Relaxed structures: Fe3PtNi8

Biaxial strain was applied to Fe3PtNi8 in the (001) plane. Positive strain is tensile. The atoms and the rest of the lattice relaxed, so that the only stress is the imposed one.

Fe3PtNi8 (Pmmm), -3% biaxial strain in the (001) plane, spin-polarized, relaxed in PBEsol (VASP):
{"group": "Pmmm", "cell": {"a": 3.436, "b": 3.439, "c": 10.92}, "sites": [["Fe", "1c", 0, 0, 0.5], ["Fe", "2q", 0, 0, 0.1764], ["Ni", "1b", 0.5, 0, 0], ["Ni", "1h", 0.5, 0.5, 0.5], ["Ni", "2r", 0, 0.5, 0.3379], ["Ni", "2s", 0.5, 0, 0.3379], ["Ni", "2t", 0.5, 0.5, 0.1752], ["Pt", "1e", 0, 0.5, 0]]}

Fe3PtNi8 (Pmmm), -1.5% biaxial strain in the (001) plane, spin-polarized, relaxed in PBEsol (VASP):
{"group": "Pmmm", "cell": {"a": 3.489, "b": 3.492, "c": 10.743}, "sites": [["Fe", "1c", 0, 0, 0.5], ["Fe", "2q", 0, 0, 0.1766], ["Ni", "1b", 0.5, 0, 0], ["Ni", "1h", 0.5, 0.5, 0.5], ["Ni", "2r", 0, 0.5, 0.338], ["Ni", "2s", 0.5, 0, 0.338], ["Ni", "2t", 0.5, 0.5, 0.1752], ["Pt", "1e", 0, 0.5, 0]]}

Fe3PtNi8 (Pmmm), +1.5% biaxial strain in the (001) plane, spin-polarized, relaxed in PBEsol (VASP):
{"group": "Pmmm", "cell": {"a": 3.596, "b": 3.598, "c": 10.368}, "sites": [["Fe", "1c", 0, 0, 0.5], ["Fe", "2q", 0, 0, 0.1771], ["Ni", "1b", 0.5, 0, 0], ["Ni", "1h", 0.5, 0.5, 0.5], ["Ni", "2r", 0, 0.5, 0.3383], ["Ni", "2s", 0.5, 0, 0.3383], ["Ni", "2t", 0.5, 0.5, 0.1755], ["Pt", "1e", 0, 0.5, 0]]}

Fe3PtNi8 (Pmmm), +3% biaxial strain in the (001) plane, spin-polarized, relaxed in PBEsol (VASP):
{"group": "Pmmm", "cell": {"a": 3.649, "b": 3.651, "c": 10.174}, "sites": [["Fe", "1c", 0, 0, 0.5], ["Fe", "2q", 0, 0, 0.1774], ["Ni", "1b", 0.5, 0, 0], ["Ni", "1h", 0.5, 0.5, 0.5], ["Ni", "2r", 0, 0.5, 0.3386], ["Ni", "2s", 0.5, 0, 0.3385], ["Ni", "2t", 0.5, 0.5, 0.1759], ["Pt", "1e", 0, 0.5, 0]]}

Fe3PtNi8 (Pmmm), +3% biaxial strain in the (001) plane, other dimensions held, spin-polarized, relaxed in PBEsol (VASP):
{"group": "Pmmm", "cell": {"a": 3.649, "b": 3.651, "c": 10.557}, "sites": [["Fe", "1c", 0, 0, 0.5], ["Fe", "2q", 0, 0, 0.1766], ["Ni", "1b", 0.5, 0, 0], ["Ni", "1h", 0.5, 0.5, 0.5], ["Ni", "2r", 0, 0.5, 0.338], ["Ni", "2s", 0.5, 0, 0.338], ["Ni", "2t", 0.5, 0.5, 0.1749], ["Pt", "1e", 0, 0.5, 0]]}
